Crystal record: YHS2 (Pmn21)

YHS2 was modelled from YHSe2 (Pmn21) by replacing Se by S.

VASP relaxed the cell in HSE06+D3, with PBE PAW potentials (H, S, Y_sv), a 520 eV cutoff, Gaussian smearing of 0.02 eV, 25% exact exchange screened at 0.2 1/Å, and energies, forces and stresses corrected to twice the k-points along each axis by r2SCAN's change. A copy was also relaxed with r2SCAN+D3(BJ) (our DFT code) and the machine-learned potential MACE-MPA-0+D3(BJ).

Computing times, on virtual CPUs of a shared AMD EPYC server
Method | k-points | One run
HSE06+D3 (VASP) | 3×2×3 | not given
r2SCAN+D3(BJ) (our DFT code) | 6×3×5 | 26 s on 1 CPU
r2SCAN+rVV10 (VASP) | 6×3×5 | not given
DD-r2SCANH (VASP) | 4×2×3 | not given
HSE06+BSE (VASP) | 6×3×5 | not given
MACE-MPA-0+D3(BJ) | n/a | under 1 s on 1 CPU
One run is the wall time to compute the 8-atom cell from scratch, at fixed geometry with those k-points, plus any analysis of its bands, orbitals and charges, which differs between methods. One run of DD-r2SCANH (VASP) leaves out the run for its permittivity. Semilocal runs correct the energies, forces and stresses of HSE06+D3 (VASP) for a coarse k-mesh, and a single run's time leaves them out. The time of a method with +BSE in its name includes its semilocal bands and screening, but not the run whose gap it borrows.

The formation energy's elemental references include the S8 molecule. HSE06+D3 (VASP): In tests on layered crystals, this functional mostly had a layer's own lattice within 1%, but put the layers 2 to 3% too far apart. The HSE06+D3 k-mesh is coarse, which can put its gap about 0.1 eV off.

Band gap (eV): HSE06+D3 gives 3.34, r2SCAN+D3(BJ) gives 2.65
Formation energy (eV/atom): r2SCAN+D3(BJ) gives −1.632, MACE-MPA-0+D3(BJ) gives −1.491
Volume per atom (Å³): HSE06+D3 gives 21.88, r2SCAN+D3(BJ) gives 21.36, MACE-MPA-0+D3(BJ) gives 20.85
Bulk modulus (GPa): MACE-MPA-0+D3(BJ) gives 27
Harmonic-mean electron mass (m_e): r2SCAN+D3(BJ) gives 1.386

In HSE06+D3 the gap is indirect; the valence edge is mainly S p. Excitons were added by the Bethe-Salpeter equation (HSE06+BSE, in VASP), on r2SCAN bands moved rigidly to the gap of HSE06+D3. The equation's k-mesh and limited bands can put its refractive index 5% off, or 10% near the absorption edge. HSE06's gap is often 1 to 3 eV too narrow in a wide-gap crystal, and about 1 eV in a thin film, which puts the excitons too low by as much, and an index up to 15% too high. In HSE06+BSE, the mean refractive index at 589 nm is 2.44.

At 0 K, HSE06+D3 finds no imaginary vibration at the zone centre.

The crystal is orthorhombic (Pmn21). Its primitive cell in fractional coordinates:
a, b, c = 4.033, 8.114, 5.349 Å; α, β, γ = 90°, 90°, 90°
H 0 0.5852 0.7072
H 0.5 0.4148 0.2072
S 0 0.0943 0.498
S 0.5 0.9057 0.998
S 0 0.6315 0.4662
S 0.5 0.3685 0.9662
Y 0 0.1391 0.9991
Y 0.5 0.8609 0.4991